Relaxed structures: VNbO4

In VNbO4, every V atom was replaced by Ti, Cr or Y. Each began in the structure of VNbO4, and the atoms and the lattice relaxed within its symmetry.

VNbO4 (I41md), spin-polarized, relaxed in PBE (VASP):
{"group": "I4_1md", "cell": {"a": 6.689, "c": 5.977}, "sites": [["Nb", "4a", 0, 0, 0.2637], ["O", "8b", 0, 0.2954, 0.7452], ["O", "8b", 0, 0.3014, 0.2479], ["V", "4a", 0, 0, 0.75]]}

CrNbO4 (I41md), spin-polarized, relaxed in PBE (VASP):
{"group": "I4_1md", "cell": {"a": 6.643, "c": 6.013}, "sites": [["Cr", "4a", 0, 0, 0.752], ["Nb", "4a", 0, 0, 0.2633], ["O", "8b", 0, 0.2994, 0.7441], ["O", "8b", 0, 0.305, 0.2482]]}

CrNbO4 (I41md), held on the lattice of VNbO4, spin-polarized, relaxed in PBE (VASP):
{"group": "I4_1md", "cell": {"a": 6.689, "c": 5.977}, "sites": [["Cr", "4a", 0, 0, 0.752], ["Nb", "4a", 0, 0, 0.2628], ["O", "8b", 0, 0.2994, 0.744], ["O", "8b", 0, 0.3048, 0.2486]]}
